Relaxed structures from a DFT study of Ba on Ce's site in CeO2 (Fm-3m)

They can include metastable forms and reference structures, such as a clean host or a free molecule. Learned potentials proposed many of the starting structures, and made any amorphous part.

A periodic cell (1 Ba, 38 Ce and 78 O atoms), relaxed in r2SCAN:
117
Lattice="-8.1565 5.4377 8.1565 -8.1565 -8.1565 5.4377 8.1565 5.4377 8.1565" pbc="T T T"
O -1.44 -1.449 1.431
Ce -2.71 -0.012 2.717
O -4.071 -4.086 4.098
O -4.078 -1.388 4.074
O -1.343 -1.36 4.102
O -4.061 1.318 4.081
O -1.323 1.333 4.136
O 1.367 1.349 4.1
Ce -2.694 -2.702 5.422
Ce -5.429 -0.019 5.444
Ce -2.648 2.651 5.441
Ce 2.732 2.731 5.438
Ce -5.343 -5.353 5.549
Ce 0.022 -0.009 5.472
O -6.586 3.901 6.714
O -4.056 -4.062 6.822
O -6.772 -4.009 6.813
O -6.789 -1.359 6.802
O -4.072 -1.366 6.796
O -1.352 -1.384 6.782
O -6.788 1.297 6.805
O -4.058 1.326 6.799
O -1.324 1.338 6.823
O 1.407 1.36 6.806
O -3.939 4.023 6.802
O -1.302 4.069 6.8
O 1.368 4.076 6.794
O 4.053 4.094 6.809
O -6.641 -6.652 6.854
Ce -2.74 -0.012 8.143
Ce 0.017 2.749 8.143
Ce -8.143 -5.434 8.165
Ce -5.44 -2.699 8.182
Ce -8.153 -0.003 8.163
Ce -5.423 2.678 8.186
Ce -2.704 5.438 8.181
Ce 2.71 5.429 8.157
O -9.481 -4.094 9.513
O -6.776 -4.083 9.526
O -4.057 -4.066 9.53
O -9.517 -1.382 9.523
O -6.796 -1.379 9.529
O -4.086 -1.346 9.522
O -1.372 -1.314 9.453
O -9.538 1.312 9.523
O -6.822 1.319 9.519
O -4.105 1.366 9.536
O -1.436 1.437 9.498
O 1.325 1.367 9.501
O -4.045 4.116 9.516
O -1.35 4.107 9.521
O 1.352 4.069 9.525
O 4.04 4.055 9.521
O -6.68 3.977 9.681
Ce -0.205 0.191 10.841
Ce -8.157 -2.728 10.873
Ce -2.733 -2.702 10.877
Ce -10.882 -0.014 10.872
Ce -5.458 0.004 10.896
Ce -8.158 2.715 10.884
Ce 2.717 2.703 10.876
Ce -2.769 2.786 10.89
Ce 0.003 5.433 10.875
Ce -5.433 5.45 10.903
O -1.542 -1.153 12.143
O -9.601 -1.362 12.233
O -6.862 -1.36 12.239
O -4.162 -1.36 12.244
O -9.526 1.347 12.228
O -6.805 1.362 12.238
O -1.403 1.494 12.238
O 1.368 3.996 12.233
O -4.085 4.095 12.245
O -1.36 4.142 12.242
O -1.339 6.826 12.245
O 1.374 6.752 12.238
O -12.423 -1.405 12.263
O 1.324 1.165 12.263
O -4.107 1.38 12.255
O -4.062 6.809 12.256
O -6.793 4.08 12.37
Ce -8.165 -0.004 13.589
Ce -2.756 0.018 13.615
Ce -5.444 2.717 13.625
Ce 0.006 2.729 13.616
Ce -2.696 5.454 13.603
Ce 0.031 8.139 13.599
O -1.459 9.41 14.814
O -4.116 -1.375 14.948
O -9.512 1.354 14.94
O -6.812 1.35 14.928
O -1.337 1.404 14.945
O -9.484 -1.355 14.963
O -6.804 -1.365 14.957
O -12.149 -1.334 14.978
O -4.086 1.371 14.967
O -4.066 4.104 14.951
O -1.352 4.076 14.954
O -4.06 6.802 14.979
O -1.334 6.769 14.963
O -1.462 -1.236 15.081
O -6.776 4.078 15.161
Ce -10.845 -0.001 16.336
Ce -5.437 -0.048 16.291
Ce -8.193 2.666 16.306
Ce -2.678 2.718 16.292
Ce -5.374 5.485 16.303
Ce -2.698 8.172 16.313
O -6.741 1.32 17.61
O -3.993 1.271 17.649
O -9.485 1.383 17.626
O -4.057 4.03 17.652
O -4.097 6.771 17.692
O -6.816 4.044 17.928
Ce -5.235 2.5 18.997
O -7.207 3.656 19.285
Ba -8.116 2.755 21.684

A periodic cell (1 Ba, 38 Ce and 78 O atoms, charge +2), relaxed in r2SCAN:
117
Lattice="-8.1565 5.4377 8.1565 -8.1565 -8.1565 5.4377 8.1565 5.4377 8.1565" pbc="T T T"
Ce -2.859 0.083 2.829
O -1.32 -1.328 3.913
O 1.287 1.331 3.878
O -3.993 -4.054 3.991
O -4.1 -1.358 4.103
O -4.141 1.353 4.138
O -1.45 1.397 4.243
Ce -5.281 -5.414 5.255
Ce -2.688 -2.709 5.427
Ce 2.632 2.71 5.375
Ce -5.469 -0.039 5.466
Ce -0.018 -0.006 5.457
Ce -2.792 2.74 5.549
O -7.321 -5.641 6.317
O -4.076 -4.051 6.73
O -1.365 -1.361 6.711
O 1.308 1.359 6.711
O -6.714 3.877 6.728
O 3.938 4.054 6.728
O -6.843 -4.341 6.784
O -6.785 -1.547 6.808
O -4.071 -1.361 6.825
O -6.822 1.212 6.837
O -4.115 1.358 6.843
O -1.384 4.073 6.846
O 1.3 4.077 6.798
O -1.387 1.351 6.877
O -4.078 4.088 6.876
Ce -8.103 -0.056 8.124
Ce -5.384 -2.714 8.2
Ce -2.711 -0.003 8.173
Ce -5.446 2.686 8.209
Ce -0.008 2.711 8.165
Ba -8.172 5.406 8.205
Ce -2.714 5.408 8.187
Ce -8.389 -5.395 8.35
O -9.114 2.971 9.127
O -6.869 -4.069 9.527
O -4.131 -4.105 9.466
O -6.765 -1.386 9.516
O -4.078 -1.388 9.526
O -1.357 -1.375 9.459
O -9.502 -1.201 9.522
O -4.067 1.33 9.549
O 1.361 1.353 9.484
O -9.474 1.602 9.49
O -1.295 4.063 9.538
O 1.434 4.068 9.522
O 4.239 4.09 9.482
O -9.602 -3.993 9.609
O -6.778 1.306 9.584
O -1.351 1.337 9.562
O -3.975 4.045 9.57
O -6.616 4.049 9.739
Ce 2.725 2.727 10.833
Ce -8.155 -2.689 10.928
Ce -2.719 -2.716 10.861
Ce -10.871 -0.016 10.878
Ce -5.405 -0.031 10.905
Ce 0.013 -0.026 10.883
Ce -2.681 2.672 10.893
Ce -0.009 5.429 10.898
Ce -5.317 5.328 10.984
Ce -7.948 2.672 11.083
O -1.468 -1.248 12.135
O -9.493 -1.37 12.247
O -12.123 -1.344 12.202
O -9.45 1.34 12.247
O 1.432 1.407 12.195
O -1.348 4.067 12.246
O 1.346 4.083 12.237
O -4.082 6.767 12.22
O -1.382 6.787 12.235
O -6.802 -1.368 12.252
O -4.108 -1.396 12.277
O -6.711 1.318 12.321
O -4.029 1.317 12.278
O -1.318 1.379 12.282
O -4.037 4.027 12.285
O 1.329 6.784 12.271
O -6.733 4.055 12.394
Ce -5.46 -2.714 13.598
Ce -8.176 -0.027 13.635
Ce -2.732 -0.02 13.626
Ce -0.039 2.701 13.552
Ce -2.693 5.41 13.599
Ce -0.036 8.134 13.6
Ce -5.393 2.679 13.69
O -1.541 9.446 14.823
O -12.453 -1.386 14.918
O -9.54 1.352 14.935
O -1.335 4.055 14.948
O -4.17 6.762 14.868
O -9.616 -1.366 14.972
O -6.883 -1.376 14.974
O -4.2 -1.358 15
O -6.814 1.342 14.985
O -4.091 1.352 15.009
O -1.409 1.383 15.03
O -6.805 4.072 15.004
O -4.067 4.066 14.992
O -1.41 6.728 14.954
O -1.557 -1.371 15.176
Ce -2.921 8.11 16.105
Ce -10.903 0.001 16.303
Ce -8.175 2.703 16.318
Ce -2.752 2.743 16.338
Ce -5.48 5.402 16.321
Ce -5.497 -0.002 16.352
O -9.56 1.341 17.618
O -4.089 6.767 17.61
O -6.854 1.35 17.667
O -4.128 1.341 17.716
O -6.813 4.057 17.66
O -4.076 4.069 17.69
Ce -5.459 2.676 19.03
O -6.637 4.102 20.289

A periodic cell (1 Ba, 38 Ce and 78 O atoms, charge -1, atomic moments summing to 0.9 μB), relaxed in r2SCAN:
117
Lattice="-8.1565 5.4377 8.1565 -8.1565 -8.1565 5.4377 8.1565 5.4377 8.1565" pbc="T T T"
Ba 0.001 0 0.001
O -1.441 -1.444 1.439
Ce -2.743 0.033 2.742
O -4.063 -4.069 4.079
O -4.083 -1.353 4.084
O -1.365 -1.364 4.08
O 1.353 1.347 4.136
O -4.082 1.367 4.083
O -1.357 1.352 4.134
Ce -2.712 -2.713 5.429
Ce -5.444 0.001 5.445
Ce -2.709 2.721 5.447
Ce 2.709 2.716 5.441
Ce -5.412 -5.412 5.468
Ce 0.002 0.001 5.452
O -6.666 3.946 6.669
O -4.073 -4.069 6.806
O -6.798 -4.033 6.791
O -6.792 -1.358 6.8
O -4.078 -1.359 6.795
O -1.368 -1.361 6.777
O -6.801 1.31 6.804
O -4.074 1.355 6.794
O -1.36 1.362 6.823
O 1.361 1.36 6.824
O -4.023 4.086 6.8
O -1.34 4.076 6.797
O 1.342 4.075 6.794
O 4.025 4.076 6.808
O -6.663 -6.671 6.935
Ce -8.155 -5.425 8.171
Ce -5.443 -2.716 8.156
Ce -8.155 -0.013 8.156
Ce -2.719 -0.003 8.153
Ce -5.421 2.703 8.159
Ce 0.005 2.722 8.159
Ce -2.702 5.439 8.158
Ce 2.705 5.437 8.155
O -9.517 -4.076 9.52
O -6.793 -4.083 9.519
O -4.081 -4.081 9.514
O -9.517 -1.367 9.52
O -6.793 -1.387 9.52
O -4.079 -1.356 9.511
O -1.35 -1.356 9.46
O -9.526 1.344 9.514
O -6.808 1.303 9.512
O -4.077 1.358 9.518
O -1.371 1.367 9.519
O 1.351 1.365 9.523
O -4.02 4.088 9.511
O -1.333 4.08 9.517
O 1.363 4.075 9.522
O 4.068 4.072 9.522
O -6.66 3.947 9.647
Ce -8.157 -2.722 10.876
Ce -2.734 -2.72 10.86
Ce -10.874 0.001 10.873
Ce -5.438 -0.01 10.873
Ce -0.03 0.026 10.857
Ce -8.123 2.692 10.895
Ce -2.716 2.73 10.877
Ce 2.72 2.719 10.878
Ce -5.419 5.439 10.891
Ce 0.002 5.441 10.875
O -1.493 -1.228 12.105
O -12.22 -1.353 12.23
O -9.517 -1.356 12.229
O -6.82 -1.36 12.233
O -4.134 -1.369 12.24
O -9.505 1.354 12.228
O -6.782 1.351 12.232
O -4.077 1.362 12.232
O -1.346 1.416 12.239
O 1.372 1.376 12.237
O -4.075 4.075 12.241
O -1.361 4.106 12.231
O 1.363 4.086 12.231
O -4.073 6.8 12.236
O -1.361 6.803 12.232
O 1.363 6.796 12.231
O -6.804 4.075 12.291
Ce -8.159 -0.003 13.592
Ce -2.733 0.016 13.591
Ce -5.435 2.722 13.598
Ce 0.002 2.733 13.595
Ce -2.711 5.435 13.594
Ce 0.001 8.144 13.58
O -1.491 9.39 14.817
O -12.179 -1.357 14.942
O -9.516 1.359 14.926
O -6.795 1.357 14.928
O -1.352 1.409 14.947
O -4.081 6.788 14.944
O -9.496 -1.356 14.956
O -6.814 -1.357 14.954
O -4.131 -1.366 14.951
O -4.08 1.365 14.957
O -6.786 4.08 14.973
O -4.075 4.079 14.955
O -1.363 4.078 14.951
O -1.356 6.752 14.96
O -1.488 -1.226 15.082
Ce -10.864 0.003 16.309
Ce -5.445 -0.001 16.303
Ce -8.156 2.718 16.298
Ce -2.71 2.718 16.306
Ce -5.443 5.433 16.322
Ce -2.743 8.131 16.283
O -9.508 1.372 17.615
O -6.797 1.368 17.616
O -4.072 1.353 17.668
O -6.79 4.083 17.669
O -4.071 4.073 17.668
O -4.091 6.788 17.672
Ce -5.412 2.688 19.01
O -6.712 4.165 20.312

A periodic cell (1 Ba, 38 Ce and 78 O atoms, charge +1, atomic moments summing to 0.9 μB), relaxed in r2SCAN:
117
Lattice="-8.1565 5.4377 8.1565 -8.1565 -8.1565 5.4377 8.1565 5.4377 8.1565" pbc="T T T"
O -1.453 -1.457 1.439
Ce -2.72 -0.013 2.716
O -4.088 -4.096 4.082
O -4.084 -1.396 4.068
O -1.346 -1.361 4.1
O -4.06 1.311 4.078
O -1.316 1.325 4.133
O 1.367 1.352 4.084
Ce -2.705 -2.704 5.406
Ce -5.429 -0.007 5.44
Ce -2.622 2.631 5.432
Ce 2.735 2.741 5.42
Ce -5.348 -5.351 5.533
Ce 0.026 -0.011 5.464
O -6.592 3.947 6.693
O -6.642 -6.641 6.833
O -4.064 -4.064 6.803
O -6.77 -4.002 6.805
O -4.072 -1.367 6.789
O -1.361 -1.393 6.77
O -6.786 -1.343 6.798
O -6.786 1.324 6.804
O -4.048 1.313 6.798
O -1.312 1.324 6.82
O 1.417 1.367 6.786
O -3.922 3.986 6.812
O -1.291 4.058 6.791
O 1.374 4.078 6.786
O 4.061 4.1 6.797
Ce -2.738 -0.015 8.132
Ce 0.021 2.755 8.131
Ce 2.717 5.428 8.149
Ce -8.143 -5.425 8.156
Ce -5.437 -2.695 8.171
Ce -8.152 0.005 8.162
Ce -5.426 2.668 8.191
Ce -2.685 5.445 8.18
O -1.286 -1.303 9.449
O -9.471 -4.095 9.505
O -6.77 -4.079 9.516
O -4.056 -4.06 9.517
O -9.537 -1.384 9.516
O -6.791 -1.376 9.522
O -4.052 -1.344 9.514
O -9.535 1.309 9.515
O -6.821 1.319 9.514
O 1.313 1.313 9.491
O -4.114 1.371 9.53
O -1.46 1.465 9.491
O 1.349 4.047 9.516
O -4.052 4.124 9.51
O -1.35 4.119 9.515
O 4.035 4.061 9.513
O -6.68 3.971 9.689
Ce -8.152 -2.73 10.865
Ce -2.728 -2.708 10.869
Ce -10.881 -0.02 10.868
Ce -5.451 0.006 10.89
Ce -0.273 0.259 10.863
Ce -8.159 2.708 10.889
Ce 2.707 2.709 10.871
Ce -2.792 2.811 10.884
Ce 0.005 5.439 10.868
Ce -5.433 5.461 10.898
O -1.496 -1.156 12.121
O -9.566 -1.368 12.223
O -6.837 -1.362 12.229
O -4.134 -1.358 12.239
O -9.537 1.342 12.218
O -6.808 1.359 12.231
O -1.438 1.515 12.249
O 1.367 4.043 12.227
O -4.09 4.103 12.238
O -1.362 4.154 12.234
O -4.061 6.814 12.245
O -1.337 6.832 12.237
O 1.375 6.801 12.232
O -12.341 -1.42 12.262
O 1.307 1.258 12.26
O -4.12 1.385 12.254
O -6.792 4.079 12.393
Ce -8.16 -0.015 13.567
Ce -2.764 0.02 13.616
Ce -5.439 2.713 13.619
Ce 0.012 2.755 13.619
Ce -2.687 5.464 13.591
Ce 0.021 8.145 13.592
O -1.45 9.422 14.803
O -6.803 -1.376 14.95
O -4.125 -1.364 14.944
O -9.518 1.35 14.924
O -6.819 1.338 14.915
O -1.341 1.413 14.941
O -4.057 4.112 14.936
O -12.154 -1.328 14.969
O -9.484 -1.35 14.956
O -4.09 1.376 14.967
O -1.348 4.087 14.95
O -4.049 6.814 14.963
O -1.328 6.781 14.958
O -1.478 -1.226 15.076
O -6.776 4.073 15.228
Ce -10.856 -0.004 16.326
Ce -5.439 -0.045 16.28
Ce -8.223 2.639 16.254
Ce -2.675 2.72 16.283
Ce -5.349 5.512 16.259
Ce -2.697 8.176 16.312
O -3.968 1.248 17.643
O -9.487 1.384 17.611
O -6.734 1.41 17.606
O -4.113 4.021 17.646
O -4.094 6.777 17.677
O -6.78 4.085 18.267
Ce -5.17 2.434 19.018
O -6.842 4.024 19.626
Ba -8.137 2.739 21.724

A periodic cell (20 Ce and 40 O atoms), relaxed in HSE06:
60
Lattice="-2.7188 5.4377 8.1565 8.1565 5.4377 2.7188 -8.1565 5.4377 -2.7188" pbc="T T T"
O -4.078 4.078 -1.359
O -6.797 6.797 -1.359
O -4.078 6.797 -1.359
Ce 0 0 0
Ce -2.719 2.719 0
Ce -5.438 5.438 0
Ce 0 5.438 0
Ce -2.719 8.156 0
O -4.078 4.078 1.359
O -1.359 4.078 1.359
O 1.359 4.078 1.359
O 4.078 4.078 1.359
O -6.797 6.797 1.359
O -4.078 6.797 1.359
O -1.359 6.797 1.359
O 1.359 6.797 1.359
O 4.078 6.797 1.359
O -4.078 9.516 1.359
O -1.359 9.516 1.359
O 1.359 9.516 1.359
Ce 0 2.719 2.719
Ce -2.719 5.438 2.719
Ce 2.719 5.438 2.719
Ce -5.438 8.157 2.719
Ce 0 8.156 2.719
Ce -2.719 10.875 2.719
O -1.359 4.078 4.078
O 1.359 4.078 4.078
O -4.078 6.797 4.078
O -1.359 6.797 4.078
O 1.359 6.797 4.078
O 4.078 6.797 4.078
O 6.797 6.797 4.078
O -9.516 9.516 4.078
O -6.797 9.516 4.078
O -4.078 9.516 4.078
O -1.359 9.516 4.078
O 1.359 9.516 4.078
O -4.078 12.235 4.078
O -1.359 12.235 4.078
Ce 0 5.438 5.438
Ce -2.719 8.156 5.438
Ce 2.719 8.156 5.438
Ce -5.438 10.875 5.438
Ce 0 10.875 5.438
Ce -2.719 13.594 5.438
O -4.078 6.797 6.797
O -1.359 6.797 6.797
O 1.359 6.797 6.797
O -4.078 9.516 6.797
O -1.359 9.516 6.797
O 1.359 9.516 6.797
O 4.078 9.516 6.797
O -4.078 12.235 6.797
O -1.359 12.235 6.797
O 1.359 12.235 6.797
Ce 0 8.156 8.156
Ce 2.719 10.875 8.157
Ce 0 13.594 8.156
O 4.078 9.516 9.516

A periodic cell (1 Ba, 19 Ce and 40 O atoms, charge +2), relaxed in HSE06:
60
Lattice="-2.7188 5.4377 8.1565 8.1565 5.4377 2.7188 -8.1565 5.4377 -2.7188" pbc="T T T"
O -4.38 6.792 -1.416
Ce -2.977 8.137 -0.221
Ce -2.667 2.752 -0.025
Ce -5.352 5.306 0.095
Ba -0.011 10.885 0.051
O 0.769 2.59 0.817
O -1.03 8.454 0.964
O -6.869 6.776 1.11
O 1.266 3.859 1.261
O -4.11 6.776 1.332
O -1.348 7.091 1.284
O -3.944 9.539 1.318
O -4.056 4.057 1.366
O -1.394 4.335 1.379
O 1.359 6.6 1.431
O 4.063 6.83 1.354
O 1.561 9.419 1.543
Ce -5.433 8.187 2.69
Ce -2.77 5.474 2.775
Ce 2.795 5.499 2.769
Ce -2.806 10.992 2.824
Ce -0.187 2.799 2.893
Ce 0.175 8.096 2.885
O -1.31 9.589 3.85
O -1.348 6.803 4.019
O -4.086 6.853 4.022
O -9.41 9.394 4.02
O -1.414 4.126 4.116
O 1.386 4.085 4.086
O 1.403 6.793 4.14
O 4.027 6.805 4.073
O -6.765 9.52 4.097
O -4.09 9.55 4.064
O -4.054 12.274 4.091
O 1.403 9.505 4.184
O -1.401 12.302 4.236
O 6.617 6.889 4.309
Ce -2.71 8.165 5.4
Ce -5.458 10.833 5.424
Ce -0.006 10.924 5.381
Ce 0.012 5.427 5.475
Ce 2.781 8.177 5.472
Ce -2.775 13.649 5.529
O -1.213 6.858 6.634
O -1.318 9.579 6.639
O -4.166 6.95 6.673
O 1.333 12.278 6.681
O 1.45 6.812 6.789
O -6.675 9.522 6.82
O -4.006 9.553 6.779
O 1.402 9.565 6.776
O 4.096 9.582 6.763
O -4.228 12.21 6.78
O -1.434 12.228 6.883
Ce 0.094 8.215 7.906
Ce -2.742 10.894 8.05
Ce 2.712 10.942 8.139
Ce -0.004 13.578 8.156
O 3.869 9.489 9.385
O 1.228 9.566 9.461

A periodic cell (1 Ba, 19 Ce and 40 O atoms, charge +1, net moment 1 μB), relaxed in HSE06:
60
Lattice="-2.7188 5.4377 8.1565 8.1565 5.4377 2.7188 -8.1565 5.4377 -2.7188" pbc="T T T"
O -3.971 6.862 -1.32
O -6.624 6.964 -1.299
Ce -2.74 2.733 0.009
Ce -5.415 5.443 0.009
Ce 0.046 5.461 0.088
Ce -2.646 8.192 0.062
O -1.356 4.073 1.315
O -4.049 6.749 1.334
O -4.084 4.052 1.351
O 4.088 4.125 1.415
O 1.379 4.171 1.434
O -6.792 6.712 1.383
O 1.385 6.835 1.366
O 4.062 6.799 1.398
O -1.377 9.432 1.45
O -4.027 9.5 1.381
O 1.494 9.441 1.508
O -1.312 6.758 1.659
Ce -2.753 5.314 2.646
Ce 0.002 2.685 2.71
Ce -5.335 8.051 2.696
Ce 0.115 8.241 2.685
Ce -2.692 10.898 2.715
Ce 2.757 5.464 2.751
O -1.278 4.121 4.017
O -3.938 6.83 4.013
O -9.301 9.32 3.975
O 1.472 3.94 4.094
O 1.325 6.711 4.094
O 4.031 6.789 4.126
O -6.651 9.426 4.107
O -1.359 9.513 4.127
O -4.086 9.614 4.071
O -1.356 12.237 4.143
O 6.694 6.899 4.211
O 1.374 9.466 4.164
O -4.119 12.284 4.16
O -1.319 6.794 4.714
Ce 0.286 5.113 5.451
Ce 2.697 8.127 5.477
Ce -2.948 8.453 5.455
Ce 0.015 10.846 5.47
Ce -5.466 10.971 5.508
Ce -2.692 13.569 5.463
O -1.394 6.718 6.018
O -4.197 7.022 6.68
O 4.112 9.523 6.727
O -6.765 9.56 6.795
O -4.11 9.678 6.812
O -1.288 12.1 6.838
O 1.453 12.185 6.812
O 1.247 6.738 6.861
O -1.386 9.364 6.897
O 1.394 9.493 6.866
O -3.983 12.293 6.957
Ba -2.666 5.472 8.109
Ce 2.782 10.888 8.147
Ce 0.066 13.536 8.184
Ce 0.111 8.286 8.32
O 3.999 9.446 9.357

A periodic cell (1 Ba, 19 Ce and 40 O atoms), relaxed in HSE06:
60
Lattice="-2.7188 5.4377 8.1565 8.1565 5.4377 2.7188 -8.1565 5.4377 -2.7188" pbc="T T T"
O -3.946 6.849 -1.31
O -6.603 6.959 -1.278
Ce -2.715 2.747 0.032
Ce -5.398 5.455 0.034
Ce 0.033 5.449 0.089
Ce -2.631 8.185 0.073
O -1.35 4.097 1.34
O -4.077 4.078 1.376
O 4.097 4.125 1.431
O 1.39 4.173 1.433
O -6.792 6.736 1.403
O -4.043 6.779 1.36
O 1.369 6.837 1.389
O 4.049 6.806 1.41
O -4.033 9.524 1.394
O -1.367 9.447 1.459
O 1.503 9.453 1.539
O -1.313 6.78 1.579
Ce 0.008 2.696 2.732
Ce -2.718 5.374 2.719
Ce -5.365 8.095 2.718
Ce 0.102 8.236 2.725
Ce -2.675 10.904 2.723
Ce 2.765 5.477 2.763
O -1.282 4.053 4.027
O -4.042 6.831 4.032
O -9.296 9.275 4.008
O 1.444 3.991 4.103
O 1.399 6.748 4.11
O 4.075 6.81 4.131
O -6.659 9.485 4.104
O -4.054 9.588 4.08
O -1.338 9.55 4.128
O 6.735 6.905 4.221
O 1.38 9.482 4.186
O -1.358 12.23 4.162
O -4.132 12.28 4.152
O -1.354 6.753 4.359
Ce 0.221 5.218 5.436
Ce -2.865 8.37 5.435
Ce 2.727 8.152 5.477
Ce -5.439 10.939 5.507
Ce 0.024 10.851 5.483
Ce -2.683 13.576 5.471
O -1.725 6.389 5.702
O -4.227 7.02 6.723
O 4.134 9.534 6.752
O -6.74 9.561 6.811
O -4.067 9.656 6.804
O 1.411 12.22 6.833
O 1.192 6.767 6.867
O -1.349 9.27 6.886
O 1.426 9.521 6.881
O -1.3 12.052 6.856
O -3.978 12.28 6.932
Ba -2.631 5.487 8.092
Ce 2.782 10.911 8.168
Ce 0.055 13.548 8.202
Ce 0.131 8.279 8.329
O 4.006 9.442 9.383

A periodic cell (1 Ba, 19 Ce and 40 O atoms, charge -1, net moment 1 μB), relaxed in HSE06:
60
Lattice="-2.7188 5.4377 8.1565 8.1565 5.4377 2.7188 -8.1565 5.4377 -2.7188" pbc="T T T"
O -6.669 6.92 -1.209
Ce -2.769 8.095 -0.1
Ce -2.725 2.743 -0.011
Ce -5.442 5.428 0.016
Ce 0 5.444 0
O -4.087 4.073 1.335
O 1.328 4.096 1.343
O -1.368 4.15 1.33
O -4.103 6.787 1.3
O 4.014 4.06 1.372
O -6.814 6.781 1.425
O 1.344 6.751 1.393
O 4.029 6.771 1.391
O -1.384 6.87 1.356
O -4.029 9.5 1.376
O -1.418 9.476 1.409
O 1.489 9.384 1.507
Ce 0.004 2.743 2.731
Ce 2.722 5.416 2.717
Ce -2.703 5.451 2.69
Ce -5.419 8.157 2.711
Ce 0.079 8.096 2.777
Ce -2.772 10.975 2.77
O -1.347 4.09 4.03
O -4.053 6.821 3.996
O -1.337 6.782 4.047
O -9.378 9.392 3.956
O -1.366 9.513 4.036
O 1.384 4.069 4.081
O 1.36 6.788 4.09
O 4.024 6.788 4.099
O -6.744 9.518 4.076
O -4.066 9.551 4.086
O -4.062 12.27 4.083
O 6.662 6.946 4.226
O 1.352 9.504 4.155
O -1.365 12.235 4.151
Ce 0.021 5.431 5.444
Ce -2.71 8.176 5.412
Ce -5.425 10.856 5.439
Ce -2.7 13.609 5.442
Ce 2.722 8.179 5.457
Ce -0.004 10.883 5.462
O -4.214 6.922 6.644
O -1.259 6.888 6.703
O 4.097 9.549 6.744
O 1.408 6.793 6.791
O -6.741 9.509 6.779
O -4.045 9.538 6.794
O -1.349 9.541 6.779
O 1.372 9.519 6.831
O -6.755 12.213 6.758
O -4.061 12.203 6.793
O -1.35 12.211 6.843
O 1.377 12.24 6.826
Ce -0.01 8.164 8.148
Ce 2.72 10.886 8.138
Ba -2.718 5.454 8.153
Ce 0.019 13.57 8.173
O 3.94 9.391 9.38

A periodic cell (1 Ba, 19 Ce and 40 O atoms, charge -2), relaxed in HSE06:
60
Lattice="-2.7188 5.4377 8.1565 8.1565 5.4377 2.7188 -8.1565 5.4377 -2.7188" pbc="T T T"
O -6.662 6.922 -1.217
Ba 0.001 0.001 0.001
Ce -2.731 2.733 -0.012
Ce -5.435 5.438 0.016
Ce 0.001 5.438 0.001
Ce -2.731 8.144 -0.012
O -4.087 4.076 1.333
O -1.369 4.103 1.33
O -4.088 6.801 1.333
O -1.369 6.774 1.329
O 1.329 4.103 1.37
O 4.026 4.088 1.376
O -6.802 6.792 1.422
O 1.329 6.774 1.371
O 4.026 6.788 1.376
O -4.14 9.523 1.354
O -1.5 9.393 1.495
O 1.495 9.393 1.502
Ce -0.012 2.733 2.732
Ce -2.713 5.439 2.692
Ce 2.692 5.438 2.715
Ce -0.011 8.144 2.732
Ce -5.436 8.157 2.72
Ce -2.733 10.876 2.722
O -9.373 9.392 3.945
O -1.374 4.089 4.025
O -4.071 6.792 4.017
O -1.374 6.789 4.025
O 1.333 4.075 4.089
O 1.334 6.801 4.089
O 4.017 6.792 4.073
O -6.734 9.523 4.085
O -4.05 9.514 4.069
O -1.343 9.526 4.132
O 1.354 9.522 4.141
O -4.05 12.239 4.068
O -1.343 12.226 4.133
O 6.656 6.922 4.213
Ce 0.016 5.439 5.436
Ce -2.705 8.171 5.426
Ce 2.719 8.157 5.438
Ce -5.409 10.876 5.443
Ce -2.706 13.582 5.426
Ce -0.004 10.876 5.466
O -4.212 6.922 6.656
O -1.216 6.922 6.663
O 4.085 9.523 6.735
O 1.422 6.792 6.804
O -6.742 9.526 6.782
O -4.046 9.541 6.787
O -1.348 9.54 6.829
O 1.371 9.514 6.825
O -6.743 12.226 6.782
O -4.046 12.212 6.787
O -1.347 12.211 6.829
O 1.371 12.239 6.825
Ce 2.718 10.876 8.142
Ce 0.014 8.17 8.17
Ce 0.014 13.582 8.17
O 3.945 9.393 9.375

A periodic cell (1 Ba, 19 Ce and 40 O atoms, charge -1, net moment 1 μB), relaxed in HSE06:
60
Lattice="-2.7188 5.4377 8.1565 8.1565 5.4377 2.7188 -8.1565 5.4377 -2.7188" pbc="T T T"
O -4.119 4.07 -1.346
O -6.656 6.937 -1.222
Ce -2.744 2.736 -0.002
Ce -0.002 5.444 0.006
Ce -2.708 8.169 -0.018
Ce -5.381 5.538 0.062
O -1.359 4.096 1.334
O -4.071 6.836 1.348
O -4.127 9.549 1.345
O -4.072 4.112 1.352
O 1.332 4.15 1.374
O 4.029 4.081 1.352
O -6.776 6.787 1.42
O -1.364 6.761 1.351
O 1.357 6.869 1.39
O 1.415 9.469 1.428
O -1.487 9.392 1.499
Ce -0.013 2.738 2.731
Ce -2.719 5.413 2.712
Ce 2.696 5.452 2.709
Ce -5.417 8.177 2.723
Ce -2.732 10.883 2.722
Ce -0.102 8.09 2.778
O -1.373 4.071 4.033
O -4.082 6.788 4.036
O -1.397 6.769 4.045
O -9.368 9.382 3.963
O 1.377 9.497 4.036
O 1.338 4.069 4.09
O 1.303 6.781 4.109
O 3.999 6.82 4.061
O -6.719 9.504 4.09
O -4.044 9.518 4.072
O -1.344 9.498 4.146
O -4.047 12.233 4.067
O -1.333 12.213 4.131
O 6.649 6.915 4.212
Ce 2.715 8.154 5.426
Ce -5.415 10.88 5.447
Ce -0.006 10.859 5.436
Ce -2.705 13.574 5.428
Ce 0.021 5.426 5.454
Ce -2.724 8.165 5.45
O -4.181 6.902 6.691
O -1.214 6.914 6.676
O 4.079 9.51 6.748
O 1.429 6.783 6.821
O -4.096 9.542 6.794
O -1.373 9.533 6.836
O 1.357 9.507 6.773
O -6.723 12.231 6.807
O -4.03 12.211 6.791
O -1.325 12.187 6.819
O 1.377 12.22 6.803
Ce 2.731 10.86 8.142
Ce 0.066 13.527 8.083
Ba -2.727 5.455 8.151
Ce 0.01 8.173 8.156
O 3.962 9.398 9.389
O 1.334 12.21 9.5
